Crystal record: Cu2HgGeOTe3 (Cm)

This crystal was derived from Cu2HgGeSTe3 (Cm) by replacing S by O.

Method
PBEsol: plane-wave DFT (VASP), gave the structure
MACE-MPA-0: machine-learned potential, relaxed for itself

Computing times, on virtual CPUs of a shared AMD EPYC server
Method | k-points | One run
PBEsol (VASP) | 7×7×6 | 5.3 min on 2 CPUs
r2SCAN (VASP) | 7×7×6 | 5.7 min on 8 CPUs
HSE06 (VASP) | 6×6×6 | 35 min on 16 CPUs
MACE-MPA-0 | n/a | under 1 s on 1 CPU
One run is the wall time to compute the 8-atom cell from scratch, at fixed geometry with those k-points, plus any analysis of its bands, orbitals and charges, which differs between methods. HSE06 (VASP) takes its exact exchange from every second k-point along each axis.

Structure
The crystal is monoclinic (Cm). Its primitive cell in fractional coordinates:
a, b, c = 5.89, 5.89, 6.765 Å; α, β, γ = 115.13°, 115.13°, 89.72°
O 0.0927 0.0927 0.2291
Cu 0.7958 0.195 0.0163
Cu 0.195 0.7958 0.0163
Ge 0.0211 0.0211 0.4349
Te 0.6228 0.6228 0.1667
Te 0.8959 0.3585 0.7614
Te 0.3585 0.8959 0.7614
Hg 0.4852 0.4852 0.4593

Cu has 1 O at 2.02 and 3 Te at 2.53 to 2.66 Å; Hg has 1 O at 2.65 and 3 Te at 2.77 to 2.82 Å; Ge has 1 O at 1.82 and 3 Te at 2.65 to 2.67 Å.

Stability
At 0 K, MACE-MPA-0 finds no imaginary vibration in a supercell of 64 atoms.

Properties
Method | Formation energy (eV/atom) | Volume per atom (Å³) | Bulk modulus (GPa)
PBEsol | −0.197 | 23.49 | n/a
MACE-MPA-0 | −0.279 | 25.19 | 41

It has no band gap in PBEsol.